Relaxed structures: MnNiAl2

One point defect at a time was put into MnNiAl2: Al vacancy; Mn-on-Ni antisite. The perfect cell has 32 atoms. Its lattice was held, and the atoms relaxed.

MnNiAl2 (P4/mmm), spin-polarized, relaxed in PBEsol:
{"group": "P4/mmm", "cell": {"a": 4.053, "c": 2.886}, "sites": [["Al", "2e", 0, 0.5, 0.5], ["Mn", "1a", 0, 0, 0], ["Ni", "1c", 0.5, 0.5, 0]]}

A neutral Al vacancy in MnNiAl2 (P4/mmm), 32-atom cell, spin-polarized, relaxed in PBEsol:
{"group": "Immm", "cell": {"a": 8.107, "b": 8.107, "c": 11.543}, "sites": [["Al", "2a", 0, 0, 0], ["Al", "2b", 0, 0.5, 0.5], ["Al", "2c", 0, 0, 0.5], ["Al", "4i", 0, 0, 0.2529], ["Al", "4j", 0, 0.5, 0.2515], ["Al", "8k", 0.25, 0.25, 0.25], ["Al", "8n", 0.243, 0.2487, 0.5], ["Mn", "8l", 0, 0.2509, 0.3721], ["Mn", "8l", 0, 0.2602, 0.1183], ["Ni", "8m", 0.2451, 0.5, 0.1223], ["Ni", "8m", 0.248, 0, 0.1249]]}

A neutral Mn-on-Ni antisite in MnNiAl2 (P4/mmm), 32-atom cell, spin-polarized, relaxed in PBEsol:
{"group": "I4/mmm", "cell": {"a": 8.107, "c": 11.543}, "sites": [["Al", "16n", 0, 0.2493, 0.1255], ["Al", "16n", 0, 0.2531, 0.3726], ["Mn", "2b", 0, 0, 0.5], ["Mn", "8f", 0.25, 0.25, 0.25], ["Mn", "8h", 0.2474, 0.2474, 0.5], ["Ni", "2a", 0, 0, 0], ["Ni", "4c", 0, 0.5, 0], ["Ni", "4d", 0, 0.5, 0.25], ["Ni", "4e", 0, 0, 0.2517]]}
